Relaxed structures: HgI

In HgI, every I atom was replaced by F, Cl or Br. Each began in the structure of HgI, and the atoms and the lattice relaxed within its symmetry.

HgI (I4/mmm), relaxed in r2SCAN+D4 (VASP):
{"group": "I4/mmm", "cell": {"a": 4.965, "c": 11.776}, "sites": [["Hg", "4e", 0, 0, 0.1115], ["I", "4e", 0, 0, 0.3463]]}

HgF (I4/mmm), relaxed in r2SCAN+D3(BJ) (VASP):
{"group": "I4/mmm", "cell": {"a": 3.609, "c": 11.074}, "sites": [["F", "4e", 0, 0, 0.3116], ["Hg", "4e", 0, 0, 0.1149]]}

HgF (I4/mmm), relaxed in rev-vdW-DF2 (Quantum ESPRESSO):
{"group": "I4/mmm", "cell": {"a": 3.712, "c": 10.959}, "sites": [["F", "4e", 0, 0, 0.3134], ["Hg", "4e", 0, 0, 0.1163]]}

HgCl (I4/mmm), relaxed in r2SCAN+D3(BJ) (VASP):
{"group": "I4/mmm", "cell": {"a": 4.442, "c": 11.045}, "sites": [["Cl", "4e", 0, 0, 0.3389], ["Hg", "4e", 0, 0, 0.1164]]}

HgCl (I4/mmm), relaxed in r2SCAN+D4 (VASP):
{"group": "I4/mmm", "cell": {"a": 4.464, "c": 11.051}, "sites": [["Cl", "4e", 0, 0, 0.3386], ["Hg", "4e", 0, 0, 0.1164]]}

HgBr (I4/mmm), relaxed in r2SCAN+D3(BJ) (VASP):
{"group": "I4/mmm", "cell": {"a": 4.64, "c": 11.291}, "sites": [["Br", "4e", 0, 0, 0.344], ["Hg", "4e", 0, 0, 0.1148]]}

HgBr (I4/mmm), relaxed in rev-vdW-DF2 (Quantum ESPRESSO):
{"group": "I4/mmm", "cell": {"a": 4.667, "c": 11.307}, "sites": [["Br", "4e", 0, 0, 0.3455], ["Hg", "4e", 0, 0, 0.1153]]}

HgBr (I4/mmm), relaxed in r2SCAN+D4 (VASP):
{"group": "I4/mmm", "cell": {"a": 4.665, "c": 11.298}, "sites": [["Br", "4e", 0, 0, 0.3437], ["Hg", "4e", 0, 0, 0.1148]]}

HgBr (I4/mmm), held on the lattice of HgI, relaxed in r2SCAN+D3(BJ) (VASP):
{"group": "I4/mmm", "cell": {"a": 4.933, "c": 11.771}, "sites": [["Br", "4e", 0, 0, 0.331], ["Hg", "4e", 0, 0, 0.1116]]}

HgBr (I4/mmm), held on the lattice of HgI, relaxed in rev-vdW-DF2 (Quantum ESPRESSO):
{"group": "I4/mmm", "cell": {"a": 4.91, "c": 11.824}, "sites": [["Br", "4e", 0, 0, 0.3322], ["Hg", "4e", 0, 0, 0.1119]]}

HgBr (I4/mmm), held on the lattice of HgI, relaxed in r2SCAN+D4 (VASP):
{"group": "I4/mmm", "cell": {"a": 4.965, "c": 11.776}, "sites": [["Br", "4e", 0, 0, 0.3304], ["Hg", "4e", 0, 0, 0.1115]]}
